Computed properties of ZrNbVMn (Pmma)

ZrNbVMn was modelled from ZrNb2Mn (P4/mmm) by making a 2 + 2 superlattice of Nb and V (110) planes (on the ordered crystal's own axes).

The geometry is from r2SCAN (VASP, 500 eV cutoff) under symmetry constraints. Values from PBEsol (GPAW), the machine-learned potential MACE-MPA-0 and BEEF-vdW (VASP) follow a separate relaxation.

Computing times, on virtual CPUs of a shared Intel Xeon server
Method | k-points | One run
r2SCAN (VASP) | 8×5×4 | not given
r2SCAN (GPAW) | 8×5×4 | 13 min on 8 CPUs
PBEsol (GPAW) | 8×5×4 | 6.2 min on 8 CPUs
BEEF-vdW (VASP) | 8×5×4 | not given
MACE-MPA-0 | n/a | under 1 s on 1 CPU
One run is the wall time to compute the 16-atom cell from scratch, at fixed geometry with those k-points, plus any analysis of its bands, orbitals and charges, which differs between methods.

The properties listed below are for a state with no moment on Mn. The formation energy's elemental references include antiferromagnetic fcc Mn. BEEF-vdW is a GGA with nonlocal correlation for dispersion forces, fitted with surface chemistry in mind. The density of states is a broadened average over interpolated bands, and can be 20% or more from the value at the Fermi level itself.

Method | Formation energy (eV/atom) | Volume per atom (Å³) | Bulk modulus (GPa) | Density of states within 0.4 eV of E_F (states/eV per atom)
r2SCAN | 0.124 | 16.05 | n/a | 0.91
PBEsol | 0.016 | 15.59 | n/a | 1.00
MACE-MPA-0 | −0.005 | 16.20 | 164 | n/a
BEEF-vdW | 0.025 | 16.25 | n/a | 1.05

It has no band gap in r2SCAN.

At 0 K, MACE-MPA-0 finds no imaginary vibration in a supercell of 64 atoms. In r2SCAN it is unstable against its elements.

The crystal is orthorhombic, Pmma (No. 51), with a = 4.253 Å, b = 7.116 Å, c = 8.486 Å. Its sites are Mn 2f (1/4, 1/2, 0.382), 2f (3/4, 1/2, 0.132); Zr 2e (1/4, 0, 0.387), 2e (3/4, 0, 0.138); V 4k (1/4, 0.309, 0.618); Nb 4k (1/4, 0.290, 0.132).